Trigonal Pb2MgSnS4 from first principles

This crystal was modelled from Pb2CdSnSe4 (R-3m; itself made from Pb3CdSe4 by substitution) by replacing Se by S, then replacing Cd by Mg.

Method
We optimised the atoms and lattice with plane-wave HSE06 in our DFT code, keeping the symmetry. We then ran TM (VASP) on the result. For comparison we relaxed it with r2SCAN (our DFT code) and the machine-learned potential PET-OMAD-S.

Computing times, on virtual CPUs of a shared AMD EPYC server
Method | k-points | One run
HSE06 (our DFT code) | 10×10×10 | 52 s on 16 CPUs
r2SCAN (our DFT code) | 11×11×11 | 2.5 min on 1 CPU
TM (VASP) | 11×11×11 | not given
PET-OMAD-S | n/a | under 1 s on 1 CPU
One run is the wall time to compute the 8-atom cell from scratch, at fixed geometry with those k-points, plus any analysis of its bands, orbitals and charges, which differs between methods.

Spin-orbit coupling is left out of the properties listed below, though the crystal holds Pb. The formation energy's elemental references include the S8 molecule. TM is Tao and Mo's meta-GGA, which comes from an expansion of the density matrix. TM typically makes a semiconductor's gap 1.0 eV too narrow.

Structure
data_Pb2MgSnS4
_symmetry_space_group_name_H-M 'R-3m'
_symmetry_Int_Tables_number 166
_cell_length_a 4.046
_cell_length_b 4.046
_cell_length_c 40.289
_cell_angle_alpha 90
_cell_angle_beta 90
_cell_angle_gamma 120
loop_
_atom_site_label
_atom_site_fract_x
_atom_site_fract_y
_atom_site_fract_z
S1 0 0 0.1245
S2 0 0 0.3673
Mg1 0 0 0
Sn1 0 0 0.5
Pb1 0 0 0.2536

Mg has 6 S at 2.71 Å; Sn has 6 S at 2.89 Å; Pb has 6 S at 2.95 to 2.98 Å.

Stability
At 0 K, PBEsol in our DFT code finds no imaginary vibration at the zone centre.

Properties
Property | Method and value
Band gap (eV) | HSE06 gives 0.52, r2SCAN gives 0.33, TM gives 0.14
Formation energy (eV/atom) | HSE06 gives −0.719, r2SCAN gives −0.821, PET-OMAD-S gives −0.731
Volume per atom (Å³) | HSE06 gives 23.80, r2SCAN gives 23.87, PET-OMAD-S gives 23.05
Bulk modulus (GPa) | PET-OMAD-S gives 59
Harmonic-mean electron mass (m_e) | r2SCAN gives 0.288
Harmonic-mean hole mass (m_e) | r2SCAN gives 0.21
Shear modulus (GPa) | PET-OMAD-S gives 31

In HSE06 the gap is indirect.